Relaxed structures: Ga3Al2NP4

In Ga3Al2NP4, every Ga atom was replaced by B or In. Each began in the structure of Ga3Al2NP4, and the atoms and the lattice relaxed within its symmetry.

In3Al2NP4 (R3m), relaxed in PBEsol (VASP):
{"group": "R3m", "cell": {"a": 3.912, "c": 47.944}, "sites": [["Al", "3a", 0, 0, 0.3941], ["Al", "3a", 0, 0, 0.9947], ["In", "3a", 0, 0, 0.2031], ["In", "3a", 0, 0, 0.6102], ["In", "3a", 0, 0, 0.7962], ["N", "3a", 0, 0, 0.9556], ["P", "3a", 0, 0, 0.1506], ["P", "3a", 0, 0, 0.3447], ["P", "3a", 0, 0, 0.5574], ["P", "3a", 0, 0, 0.7434]]}

In3Al2NP4 (Cm), held on the lattice of Ga3Al2NP4, relaxed in PBEsol (VASP):
{"group": "Cm", "cell": {"a": 6.471, "b": 3.736, "c": 15.352, "beta": 98.08}, "sites": [["Al", "2a", 0.0047, 0, 0.0153], ["Al", "2a", 0.105, 0.5, 0.8176], ["In", "2a", 0.2051, 0, 0.6131], ["In", "2a", 0.2978, 0.5, 0.3907], ["In", "2a", 0.3887, 0, 0.1675], ["N", "2a", 0.0447, 0, 0.1353], ["P", "2a", 0.155, 0.5, 0.9661], ["P", "2a", 0.2563, 0, 0.7713], ["P", "2a", 0.3499, 0.5, 0.5476], ["P", "2a", 0.4428, 0, 0.3256]]}
